Relaxed structures: ScRu2

In ScRu2, every Sc atom was replaced by Zr or Er. Each began in the structure of ScRu2, and the atoms and the lattice relaxed within its symmetry.

ScRu2 (P63/mmc), relaxed in SCAN (VASP):
{"group": "P6_3/mmc", "cell": {"a": 5.08, "c": 8.581}, "sites": [["Ru", "2a", 0, 0, 0], ["Ru", "6h", 0.1719, 0.3438, 0.75], ["Sc", "4f", "1/3", "2/3", 0.066]]}

ScRu2 (P63/mmc), relaxed in AM05 (SIESTA):
{"group": "P6_3/mmc", "cell": {"a": 5.079, "c": 8.518}, "sites": [["Ru", "2a", 0, 0, 0], ["Ru", "6h", 0.1718, 0.3436, 0.75], ["Sc", "4f", "1/3", "2/3", 0.0674]]}

ZrRu2 (P63/mmc), relaxed in r2SCAN (VASP):
{"group": "P6_3/mmc", "cell": {"a": 5.146, "c": 8.576}, "sites": [["Ru", "2a", 0, 0, 0], ["Ru", "6h", 0.1718, 0.3435, 0.75], ["Zr", "4f", "1/3", "2/3", 0.0677]]}

ZrRu2 (P63/mmc), relaxed in SCAN (VASP):
{"group": "P6_3/mmc", "cell": {"a": 5.125, "c": 8.542}, "sites": [["Ru", "2a", 0, 0, 0], ["Ru", "6h", 0.1719, 0.3438, 0.75], ["Zr", "4f", "1/3", "2/3", 0.0681]]}

ZrRu2 (P63/mmc), relaxed in AM05 (SIESTA):
{"group": "P6_3/mmc", "cell": {"a": 5.121, "c": 8.478}, "sites": [["Ru", "2a", 0, 0, 0], ["Ru", "6h", 0.1715, 0.343, 0.75], ["Zr", "4f", "1/3", "2/3", 0.0666]]}
